Relaxed structures: VF2Cl

Biaxial strain was applied to VF2Cl in the (110) plane. Positive strain is tensile. Indices refer to the conventional cell of the ordered crystal (P4/mmm). The atoms and the rest of the lattice relaxed, so that the only stress is the imposed one.

VF2Cl (P4/mmm), spin-polarized, unstable to distortion according to a learned potential, relaxed in PBE (GPAW):
{"group": "P4/mmm", "cell": {"a": 3.89, "c": 4.776}, "sites": [["Cl", "1b", 0, 0, 0.5], ["F", "2f", 0, 0.5, 0], ["V", "1a", 0, 0, 0]]}

VF2Cl (P4/mmm), +0.5% biaxial strain in the (110) plane, spin-polarized, relaxed in PBE (GPAW):
{"group": "Cmmm", "cell": {"a": 5.476, "b": 5.528, "c": 4.8}, "sites": [["Cl", "2d", 0, 0, 0.5], ["F", "4e", 0.25, 0.25, 0], ["V", "2a", 0, 0, 0]]}

VF2Cl (P4/mmm), +1% biaxial strain in the (110) plane, spin-polarized, relaxed in PBE (GPAW):
{"group": "Cmmm", "cell": {"a": 5.451, "b": 5.556, "c": 4.824}, "sites": [["Cl", "2d", 0, 0, 0.5], ["F", "4e", 0.25, 0.25, 0], ["V", "2a", 0, 0, 0]]}

VF2Cl (P4/mmm), +1.5% biaxial strain in the (110) plane, spin-polarized, relaxed in PBE (GPAW):
{"group": "Cmmm", "cell": {"a": 5.428, "b": 5.583, "c": 4.848}, "sites": [["Cl", "2d", 0, 0, 0.5], ["F", "4e", 0.25, 0.25, 0], ["V", "2a", 0, 0, 0]]}

VF2Cl (P4/mmm), +1.5% biaxial strain in the (110) plane, other dimensions held, spin-polarized, relaxed in PBE (GPAW):
{"group": "Cmmm", "cell": {"a": 5.501, "b": 5.583, "c": 4.848}, "sites": [["Cl", "2d", 0, 0, 0.5], ["F", "4e", 0.25, 0.25, 0], ["V", "2a", 0, 0, 0]]}
